Tetragonal NaAu3ZrTe4 from first principles

This crystal was modelled from NaAu3ZrTe4 (P-43m) by rearranging the Na and Au atoms into a pattern of space group P-42m.

Our DFT code relaxed the cell in HSE06, with our DFT code's soft PAW datasets, plane waves to 420 eV, Gaussian smearing of 0.02 eV. A copy was also relaxed with r2SCAN (our DFT code) and r2SCAN+SOC (our DFT code).

Computing times, on virtual CPUs of a shared AMD EPYC server
Method | k-points | One run
HSE06 (our DFT code) | 4×4×4 | 97 s on 4 CPUs
HSE06 (VASP) | 3×3×3 | not given
r2SCAN (our DFT code) | 4×4×4 | 64 s on 1 CPU
r2SCAN+SOC (our DFT code) | 4×4×4 | 1.7 min on 2 CPUs
mTASK (VASP) | 4×4×4 | not given
DD-r2SCANH (our DFT code) | 3×3×2 | 60 s on 2 CPUs
One run is the wall time to compute the 9-atom cell from scratch, at fixed geometry with those k-points, plus any analysis of its bands, orbitals and charges, which differs between methods. One run of DD-r2SCANH (our DFT code) leaves out the run for its permittivity. Semilocal runs correct the energies, forces and stresses of HSE06 (VASP) for a coarse k-mesh, and a single run's time leaves them out.

The crystal is tetragonal (P-42m). Its primitive cell in extended XYZ format, in Å:
9
Lattice="0 0 6.2391 -6.2391 0 0 0 -7.1059 0" pbc="T T T"
Au 0 0 0
Au -3.12 -3.553 0
Au 0 -3.553 3.12
Zr -3.12 -3.553 3.12
Te -4.744 -5.183 1.496
Te -1.496 -5.183 4.744
Te -4.744 -1.923 4.744
Te -1.496 -1.923 1.496
Na -3.12 0 3.12

Property | Method and value
Band gap (eV) | HSE06 gives 1.28, r2SCAN gives 0.87, r2SCAN+SOC gives 0.88
Formation energy (eV/atom) | HSE06 gives −0.466, r2SCAN gives −0.428, r2SCAN+SOC gives −0.417
Volume per atom (Å³) | HSE06 gives 30.73, r2SCAN gives 30.61, r2SCAN+SOC gives 30.39
Harmonic-mean electron mass (m_e) | HSE06 gives 0.566, r2SCAN gives 0.445, r2SCAN+SOC gives 0.438
Harmonic-mean hole mass (m_e) | HSE06 gives 0.52, r2SCAN gives 0.55

In HSE06 the gap is indirect; the conduction edge is mainly Au s and Te s. PBEsol in our DFT code disagrees on the harmonic-mean electron mass, giving 0.256 m_e. Local-orbital LDA in the program SIESTA disagrees on the harmonic-mean electron mass, giving 0.258 m_e.

At 0 K, PBEsol in our DFT code finds a vibration that is very soft or unstable.